Crystal record: MgTi2Cr (P4/mmm)

This crystal was derived from MgTi2Mo (P4/mmm) by replacing Mo by Cr.

How was it computed?
Our DFT code relaxed the cell in r2SCAN, with our DFT code's soft PAW datasets, plane waves to 500 eV, Gaussian smearing of 0.1 eV. That geometry also served for all-electron LDA (VWN)+SOC (FLEUR). A copy was also relaxed with the hybrid HSE06 (our DFT code) and PBEsol (our DFT code).

Computing times, on virtual CPUs of a shared AMD EPYC server
Method | k-points | One run
r2SCAN (our DFT code) | 11×11×6 | 32 s on 1 CPU
r2SCAN (VASP) | 11×11×6 | not given
PBEsol (our DFT code) | 11×11×6 | 19 s on 1 CPU
LDA (VWN)+SOC (FLEUR) | 11×11×6 | not given
LAK (VASP) | 11×11×6 | not given
HSE06 (our DFT code) | 9×9×5 | 36 s on 2 CPUs
HISS (our DFT code) | 9×9×5 | 34 s on 2 CPUs
RPA@r2SCAN (VASP) | n/a | not given
One run is the wall time to compute the 4-atom cell from scratch, at fixed geometry with those k-points, plus any analysis of its bands, orbitals and charges, which differs between methods. The RPA's time for a cell covers about twenty starts of its program, on the primitive cell and several k-meshes, which count as one run.

The properties listed below are for a state with no moment on Cr. The Fermi velocity is from interpolated bands, which at times puts it 10 to 20% too low. HSE06 tends to make a metal's bands too wide and its moments too large, so a GGA is often nearer to measurement. The density of states is a broadened average over interpolated bands, and can be 20% or more from the value at the Fermi level itself.

Where are the atoms?
The crystal is tetragonal, P4/mmm (No. 123), with a = 3.071 Å, c = 7.121 Å. Its sites are Mg 1a (0, 0, 0); Ti 2h (1/2, 1/2, 0.306); Cr 1b (0, 0, 1/2).

What does the calculation predict?
Property | r2SCAN | HSE06 | PBEsol | LDA (VWN)+SOC
Formation energy (eV/atom) | 0.126 | 0.276 | 0.066 | n/a
Volume per atom (Å³) | 16.79 | 16.74 | 16.44 | n/a
Bulk modulus (GPa) | n/a | n/a | 90 | n/a
Density of states at E_F (states/eV per atom) | 0.95 | 0.34 | 1.04 | 1.09
Shear modulus (GPa) | n/a | n/a | 27 | n/a
Debye temperature from elasticity (K) | n/a | n/a | 327 | n/a
Highest phonon at Γ (cm⁻¹) | 310 | 348 | 295 | n/a
Mean Fermi velocity (10⁵ m/s) | 1.9 | 2.1 | 2.0 | 1.9

It has no band gap in r2SCAN, and the states at the Fermi level are mainly Ti d and Cr d. It has none in HSE06 or HISS either. The machine-learned potential SevenNet-0 disagrees on the formation energy, giving −0.114 eV/atom.

What is known of its stability?
At 0 K, r2SCAN finds no imaginary vibration at the zone centre, though HSE06 finds it unstable against strain. In r2SCAN it is unstable against its elements. The RPA's numerical error is about 5 meV per atom in a crystal with a clear gap and 15 in one without, or at times three times that, so it doesn't resolve smaller differences. Its formation energies count from magnetic elements whose own energies can be 0.1 to 0.2 eV per atom off. In RPA@r2SCAN (VASP), at the r2SCAN geometry, this crystal's formation energy from the elements is 0.085 eV/atom.